Relaxed structures: La2S3

In La2S3, a fraction x of the La atoms was replaced by Al. Every composition used one cell of 10 atoms with 4 of these sites, and the atoms and the lattice relaxed.

La2S3 (R-3c), relaxed in HSE06 (VASP):
{"group": "R-3c", "cell": {"a": 7.332, "c": 19.033}, "sites": [["La", "12c", 0, 0, 0.1446], ["S", "18e", 0, 0.2916, 0.25]]}

La2S3 (R-3c), relaxed in PBEsol (VASP):
{"group": "R-3c", "cell": {"a": 7.293, "c": 18.578}, "sites": [["La", "12c", 0, 0, 0.143], ["S", "18e", 0, 0.2894, 0.25]]}

La2S3 (R-3c), relaxed in LDA (Quantum ESPRESSO):
{"group": "R-3c", "cell": {"a": 7.254, "c": 18.363}, "sites": [["La", "12c", 0, 0, 0.1424], ["S", "18e", 0, 0.2889, 0.25]]}

La2S3 (R-3c), relaxed in rSCAN (VASP):
{"group": "R-3c", "cell": {"a": 7.346, "c": 19.016}, "sites": [["La", "12c", 0, 0, 0.1444], ["S", "18e", 0, 0.2919, 0.75]]}

La2S3 (R-3c), relaxed in OFR2 (VASP):
{"group": "R-3c", "cell": {"a": 7.293, "c": 18.714}, "sites": [["La", "12c", 0, 0, 0.1437], ["S", "18e", 0, 0.2908, 0.75]]}

La2S3 (R-3c), relaxed in B3LYP (VASP):
{"group": "R-3c", "cell": {"a": 7.404, "c": 19.467}, "sites": [["La", "12c", 0, 0, 0.1457], ["S", "18e", 0, 0.2939, 0.25]]}

La2S3 (R-3c), relaxed in WC (SIESTA):
{"group": "R-3c", "cell": {"a": 7.346, "c": 18.541}, "sites": [["La", "12c", 0, 0, 0.1417], ["S", "18e", 0, 0.288, 0.25]]}

La3AlS6 (R3), relaxed in PBEsol (VASP):
{"group": "R3", "cell": {"a": 6.999, "c": 17.443}, "sites": [["Al", "3a", 0, 0, 0.3476], ["La", "3a", 0, 0, 0.1323], ["La", "3a", 0, 0, 0.6335], ["La", "3a", 0, 0, 0.8534], ["S", "9b", 0.0104, 0.6112, 0.0842], ["S", "9b", 0.0766, 0.381, 0.9268]]}

La3AlS6 (R3), relaxed in r2SCAN (VASP):
{"group": "R3", "cell": {"a": 7.046, "c": 17.81}, "sites": [["Al", "3a", 0, 0, 0.3469], ["La", "3a", 0, 0, 0.1333], ["La", "3a", 0, 0, 0.6353], ["La", "3a", 0, 0, 0.8528], ["S", "9b", 0.0124, 0.6133, 0.0836], ["S", "9b", 0.0763, 0.3802, 0.927]]}

La3AlS6 (R3), relaxed in OFR2 (VASP):
{"group": "R3", "cell": {"a": 7.001, "c": 17.552}, "sites": [["Al", "3a", 0, 0, 0.6526], ["La", "3a", 0, 0, 0.1468], ["La", "3a", 0, 0, 0.3655], ["La", "3a", 0, 0, 0.8673], ["S", "9b", 0.0288, 0.2861, 0.7399], ["S", "9b", 0.0651, 0.7208, 0.2493]]}

LaAlS3 (R-3c), relaxed in HSE06 (VASP):
{"group": "R-3c", "cell": {"a": 6.746, "c": 15.44}, "sites": [["Al", "6b", 0, 0, 0], ["La", "6a", 0, 0, 0.25], ["S", "18e", 0, 0.4184, 0.25]]}

LaAlS3 (R-3c), relaxed in PBEsol (VASP):
{"group": "R-3c", "cell": {"a": 6.726, "c": 15.255}, "sites": [["Al", "6b", 0, 0, 0], ["La", "6a", 0, 0, 0.25], ["S", "18e", 0, 0.4181, 0.25]]}

LaAlS3 (R-3c), relaxed in LDA (Quantum ESPRESSO):
{"group": "R-3c", "cell": {"a": 6.687, "c": 15.105}, "sites": [["Al", "6b", 0, 0, 0], ["La", "6a", 0, 0, 0.25], ["S", "18e", 0, 0.4187, 0.25]]}

LaAlS3 (R-3c), relaxed in rSCAN (VASP):
{"group": "R-3c", "cell": {"a": 6.746, "c": 15.51}, "sites": [["Al", "6b", 0, 0, 0], ["La", "6a", 0, 0, 0.25], ["S", "18e", 0, 0.4195, 0.25]]}

LaAlS3 (R-3c), relaxed in OFR2 (VASP):
{"group": "R-3c", "cell": {"a": 6.733, "c": 15.324}, "sites": [["Al", "6b", 0, 0, 0], ["La", "6a", 0, 0, 0.25], ["S", "18e", 0, 0.4177, 0.25]]}

LaAlS3 (R-3c), relaxed in B3LYP (VASP):
{"group": "R-3c", "cell": {"a": 6.83, "c": 15.735}, "sites": [["Al", "6b", 0, 0, 0], ["La", "6a", 0, 0, 0.25], ["S", "18e", 0, 0.4169, 0.25]]}

LaAlS3 (R-3c), relaxed in WC (SIESTA):
{"group": "R-3c", "cell": {"a": 6.762, "c": 15.394}, "sites": [["Al", "6b", 0, 0, 0], ["La", "6a", 0, 0, 0.25], ["S", "18e", 0, 0.4185, 0.25]]}

LaAl3S6 (R3), unstable to distortion according to a learned potential, relaxed in PBEsol (VASP):
{"group": "R3", "cell": {"a": 6.348, "c": 16.373}, "sites": [["Al", "3a", 0, 0, 0.3419], ["Al", "3a", 0, 0, 0.6556], ["Al", "3a", 0, 0, 0.8568], ["La", "3a", 0, 0, 0.1138], ["S", "9b", 0.0243, 0.3427, 0.9244], ["S", "9b", 0.1, 0.7485, 0.4196]]}

LaAl3S6 (R3), unstable to distortion according to a learned potential, relaxed in r2SCAN (VASP):
{"group": "R3", "cell": {"a": 6.377, "c": 16.554}, "sites": [["Al", "3a", 0, 0, 0.3421], ["Al", "3a", 0, 0, 0.6562], ["Al", "3a", 0, 0, 0.857], ["La", "3a", 0, 0, 0.1158], ["S", "9b", 0.0231, 0.3405, 0.9245], ["S", "9b", 0.0995, 0.7477, 0.4184]]}

LaAl3S6 (R3), unstable to distortion according to a learned potential, relaxed in OFR2 (VASP):
{"group": "R3", "cell": {"a": 6.353, "c": 16.445}, "sites": [["Al", "3a", 0, 0, 0.143], ["Al", "3a", 0, 0, 0.3443], ["Al", "3a", 0, 0, 0.658], ["La", "3a", 0, 0, 0.8841], ["S", "9b", 0.0089, 0.357, 0.4092], ["S", "9b", 0.0184, 0.5864, 0.9144]]}

Al2S3 (R-3c), relaxed in HSE06 (VASP):
{"group": "R-3c", "cell": {"a": 6.021, "c": 16.314}, "sites": [["Al", "12c", 0, 0, 0.1513], ["S", "18e", 0, 0.306, 0.75]]}

Al2S3 (R-3c), relaxed in r2SCAN (VASP):
{"group": "R-3c", "cell": {"a": 6.033, "c": 16.354}, "sites": [["Al", "12c", 0, 0, 0.1515], ["S", "18e", 0, 0.3067, 0.25]]}

Al2S3 (R-3c), relaxed in PBEsol+D3 (GPAW):
{"group": "R-3c", "cell": {"a": 6.0, "c": 16.234}, "sites": [["Al", "12c", 0, 0, 0.1513], ["S", "18e", 0, 0.3064, 0.25]]}

Al2S3 (R-3c), relaxed in rSCAN (VASP):
{"group": "R-3c", "cell": {"a": 6.025, "c": 16.326}, "sites": [["Al", "12c", 0, 0, 0.1515], ["S", "18e", 0, 0.3067, 0.75]]}

Al2S3 (R-3c), relaxed in OFR2 (VASP):
{"group": "R-3c", "cell": {"a": 6.024, "c": 16.306}, "sites": [["Al", "12c", 0, 0, 0.1512], ["S", "18e", 0, 0.3062, 0.75]]}

Al2S3 (R-3c), relaxed in B3LYP (VASP):
{"group": "R-3c", "cell": {"a": 6.087, "c": 16.502}, "sites": [["Al", "12c", 0, 0, 0.1504], ["S", "18e", 0, 0.3055, 0.25]]}

Al2S3 (R-3c), relaxed in WC (SIESTA):
{"group": "R-3c", "cell": {"a": 6.064, "c": 16.395}, "sites": [["Al", "12c", 0, 0, 0.1513], ["S", "18e", 0, 0.306, 0.25]]}
